Relaxed structures: PtNiAgCu5

A uniaxial stress strained PtNiAgCu5 along [001]. Positive strain is tensile. Indices refer to the conventional cell of the ordered crystal (Pmm2). On the tetragonal axes of the simpler crystal in which Cu and Ag aren't told apart, [001] is of the type <001>. The atoms and the rest of the lattice relaxed, so that the only stress is the imposed one.

PtNiAgCu5 (Pmm2), relaxed in PBE (SIESTA):
{"group": "Pmm2", "cell": {"a": 3.665, "b": 3.803, "c": 7.482}, "sites": [["Ag", "1b", 0, 0.5, 0.2397], ["Cu", "1b", 0, 0.5, 0.7591], ["Cu", "1c", 0.5, 0, 0.24], ["Cu", "1c", 0.5, 0, 0.7614], ["Cu", "1d", 0.5, 0.5, 0.5132], ["Cu", "1d", 0.5, 0.5, 0.9863], ["Ni", "1a", 0, 0, 0.9869], ["Pt", "1a", 0, 0, 0.5134]]}

PtNiAgCu5 (Pmm2), -0.75% uniaxial strain along [001], relaxed in PBEsol (VASP):
{"group": "Pmm2", "cell": {"a": 3.615, "b": 3.735, "c": 7.322}, "sites": [["Ag", "1b", 0, 0.5, 0.2391], ["Cu", "1b", 0, 0.5, 0.7594], ["Cu", "1c", 0.5, 0, 0.2397], ["Cu", "1c", 0.5, 0, 0.7615], ["Cu", "1d", 0.5, 0.5, 0.5125], ["Cu", "1d", 0.5, 0.5, 0.9876], ["Ni", "1a", 0, 0, 0.9878], ["Pt", "1a", 0, 0, 0.5124]]}

PtNiAgCu5 (Pmm2), -0.75% uniaxial strain along [001], relaxed in PBE (SIESTA):
{"group": "Pmm2", "cell": {"a": 3.678, "b": 3.814, "c": 7.426}, "sites": [["Ag", "1b", 0, 0.5, 0.2397], ["Cu", "1b", 0, 0.5, 0.7592], ["Cu", "1c", 0.5, 0, 0.2396], ["Cu", "1c", 0.5, 0, 0.7616], ["Cu", "1d", 0.5, 0.5, 0.5133], ["Cu", "1d", 0.5, 0.5, 0.9863], ["Ni", "1a", 0, 0, 0.9868], ["Pt", "1a", 0, 0, 0.5134]]}

PtNiAgCu5 (Pmm2), +0.75% uniaxial strain along [001], relaxed in PBEsol (VASP):
{"group": "Pmm2", "cell": {"a": 3.582, "b": 3.722, "c": 7.433}, "sites": [["Ag", "1b", 0, 0.5, 0.2396], ["Cu", "1b", 0, 0.5, 0.7589], ["Cu", "1c", 0.5, 0, 0.2399], ["Cu", "1c", 0.5, 0, 0.7613], ["Cu", "1d", 0.5, 0.5, 0.5125], ["Cu", "1d", 0.5, 0.5, 0.9876], ["Ni", "1a", 0, 0, 0.9884], ["Pt", "1a", 0, 0, 0.5119]]}

PtNiAgCu5 (Pmm2), +0.75% uniaxial strain along [001], relaxed in PBE (SIESTA):
{"group": "Pmm2", "cell": {"a": 3.643, "b": 3.798, "c": 7.538}, "sites": [["Ag", "1b", 0, 0.5, 0.2399], ["Cu", "1b", 0, 0.5, 0.7589], ["Cu", "1c", 0.5, 0, 0.24], ["Cu", "1c", 0.5, 0, 0.7613], ["Cu", "1d", 0.5, 0.5, 0.5133], ["Cu", "1d", 0.5, 0.5, 0.9864], ["Ni", "1a", 0, 0, 0.9874], ["Pt", "1a", 0, 0, 0.5129]]}

PtNiAgCu5 (Pmm2), +1.5% uniaxial strain along [001], relaxed in PBEsol (VASP):
{"group": "Pmm2", "cell": {"a": 3.565, "b": 3.717, "c": 7.488}, "sites": [["Ag", "1b", 0, 0.5, 0.2398], ["Cu", "1b", 0, 0.5, 0.7587], ["Cu", "1c", 0.5, 0, 0.2398], ["Cu", "1c", 0.5, 0, 0.7612], ["Cu", "1d", 0.5, 0.5, 0.5125], ["Cu", "1d", 0.5, 0.5, 0.9876], ["Ni", "1a", 0, 0, 0.9887], ["Pt", "1a", 0, 0, 0.5117]]}

PtNiAgCu5 (Pmm2), +1.5% uniaxial strain along [001], relaxed in PBE (SIESTA):
{"group": "Pmm2", "cell": {"a": 3.619, "b": 3.797, "c": 7.594}, "sites": [["Ag", "1b", 0, 0.5, 0.2402], ["Cu", "1b", 0, 0.5, 0.7584], ["Cu", "1c", 0.5, 0, 0.2401], ["Cu", "1c", 0.5, 0, 0.7614], ["Cu", "1d", 0.5, 0.5, 0.5131], ["Cu", "1d", 0.5, 0.5, 0.9863], ["Ni", "1a", 0, 0, 0.9879], ["Pt", "1a", 0, 0, 0.5127]]}

PtNiAgCu5 (Pmm2), +1.5% uniaxial strain along [001], other dimensions held, relaxed in PBEsol (VASP):
{"group": "Pmm2", "cell": {"a": 3.599, "b": 3.728, "c": 7.488}, "sites": [["Ag", "1b", 0, 0.5, 0.2396], ["Cu", "1b", 0, 0.5, 0.7588], ["Cu", "1c", 0.5, 0, 0.2403], ["Cu", "1c", 0.5, 0, 0.761], ["Cu", "1d", 0.5, 0.5, 0.5124], ["Cu", "1d", 0.5, 0.5, 0.9876], ["Ni", "1a", 0, 0, 0.9882], ["Pt", "1a", 0, 0, 0.5121]]}

PtNiAgCu5 (Pmm2), +1.5% uniaxial strain along [001], other dimensions held, relaxed in PBE (SIESTA):
{"group": "Pmm2", "cell": {"a": 3.666, "b": 3.802, "c": 7.594}, "sites": [["Ag", "1b", 0, 0.5, 0.2399], ["Cu", "1b", 0, 0.5, 0.7584], ["Cu", "1c", 0.5, 0, 0.2413], ["Cu", "1c", 0.5, 0, 0.7607], ["Cu", "1d", 0.5, 0.5, 0.5131], ["Cu", "1d", 0.5, 0.5, 0.9863], ["Ni", "1a", 0, 0, 0.9871], ["Pt", "1a", 0, 0, 0.5132]]}
